Relaxed structures: Hf3Te2

In Hf3Te2, one Hf atom in 15 (13-fold site) was replaced by Mg, K or Au. All runs used one cell of 25 atoms, in which the atoms and the lattice relaxed.

Mg substituting for Hf (13-fold site) in Hf3Te2 (I4/mmm), 1 in 15, relaxed in r2SCAN+rVV10:
{"group": "I4", "cell": {"a": 8.279, "c": 18.206}, "sites": [["Hf", "2a", 0, 0, 0.1991], ["Hf", "2a", 0, 0, 0.7917], ["Hf", "8c", 0.1003, 0.3171, 0.7001], ["Hf", "8c", 0.1013, 0.2979, 0.1049], ["Hf", "8c", 0.1042, 0.2983, 0.2924], ["Mg", "2a", 0, 0, 0.6183], ["Te", "2a", 0, 0, 0.0329], ["Te", "2a", 0, 0, 0.3658], ["Te", "8c", 0.0985, 0.3007, 0.8655], ["Te", "8c", 0.0999, 0.3039, 0.5352]]}

Mg substituting for Hf (13-fold site) in Hf3Te2 (I4/mmm), 1 in 15, relaxed in rVV10:
{"group": "I4", "cell": {"a": 8.366, "c": 18.449}, "sites": [["Hf", "2a", 0, 0, 0.199], ["Hf", "2a", 0, 0, 0.7904], ["Hf", "8c", 0.1008, 0.3163, 0.7], ["Hf", "8c", 0.1015, 0.2979, 0.1064], ["Hf", "8c", 0.1045, 0.2984, 0.2908], ["Mg", "2a", 0, 0, 0.6208], ["Te", "2a", 0, 0, 0.0322], ["Te", "2a", 0, 0, 0.3664], ["Te", "8c", 0.0985, 0.3009, 0.8662], ["Te", "8c", 0.0998, 0.304, 0.5344]]}

K substituting for Hf (13-fold site) in Hf3Te2 (I4/mmm), 1 in 15, relaxed in r2SCAN+rVV10:
{"group": "I4", "cell": {"a": 8.408, "c": 18.244}, "sites": [["Hf", "2a", 0, 0, 0.2015], ["Hf", "2a", 0, 0, 0.792], ["Hf", "8c", 0.1001, 0.3323, 0.7013], ["Hf", "8c", 0.1067, 0.2974, 0.2937], ["Hf", "8c", 0.1083, 0.2938, 0.1079], ["K", "2a", 0, 0, 0.5861], ["Te", "2a", 0, 0, 0.0372], ["Te", "2a", 0, 0, 0.3668], ["Te", "8c", 0.0977, 0.2999, 0.8651], ["Te", "8c", 0.1062, 0.3253, 0.5361]]}

K substituting for Hf (13-fold site) in Hf3Te2 (I4/mmm), 1 in 15, relaxed in rVV10:
{"group": "I4", "cell": {"a": 8.486, "c": 18.48}, "sites": [["Hf", "2a", 0, 0, 0.2015], ["Hf", "2a", 0, 0, 0.7899], ["Hf", "8c", 0.1003, 0.332, 0.7013], ["Hf", "8c", 0.1073, 0.2971, 0.2924], ["Hf", "8c", 0.1084, 0.2941, 0.1091], ["K", "2a", 0, 0, 0.5894], ["Te", "2a", 0, 0, 0.0365], ["Te", "2a", 0, 0, 0.3677], ["Te", "8c", 0.0974, 0.3, 0.8659], ["Te", "8c", 0.1064, 0.3247, 0.5351]]}

Au substituting for Hf (13-fold site) in Hf3Te2 (I4/mmm), 1 in 15, relaxed in r2SCAN+rVV10:
{"group": "I4", "cell": {"a": 8.252, "c": 18.262}, "sites": [["Au", "2a", 0, 0, 0.6402], ["Hf", "2a", 0, 0, 0.1978], ["Hf", "2a", 0, 0, 0.795], ["Hf", "8c", 0.1004, 0.3122, 0.6992], ["Hf", "8c", 0.1028, 0.2993, 0.1032], ["Hf", "8c", 0.1028, 0.2989, 0.2916], ["Te", "2a", 0, 0, 0.0323], ["Te", "2a", 0, 0, 0.3649], ["Te", "8c", 0.0996, 0.3007, 0.8648], ["Te", "8c", 0.1012, 0.3057, 0.5337]]}

Au substituting for Hf (13-fold site) in Hf3Te2 (I4/mmm), 1 in 15, relaxed in rVV10:
{"group": "I4", "cell": {"a": 8.341, "c": 18.503}, "sites": [["Au", "2a", 0, 0, 0.6389], ["Hf", "2a", 0, 0, 0.1979], ["Hf", "2a", 0, 0, 0.7942], ["Hf", "8c", 0.1004, 0.3125, 0.6993], ["Hf", "8c", 0.1031, 0.2991, 0.1047], ["Hf", "8c", 0.1032, 0.2987, 0.2903], ["Te", "2a", 0, 0, 0.0317], ["Te", "2a", 0, 0, 0.3657], ["Te", "8c", 0.0994, 0.3009, 0.8656], ["Te", "8c", 0.1012, 0.3061, 0.533]]}
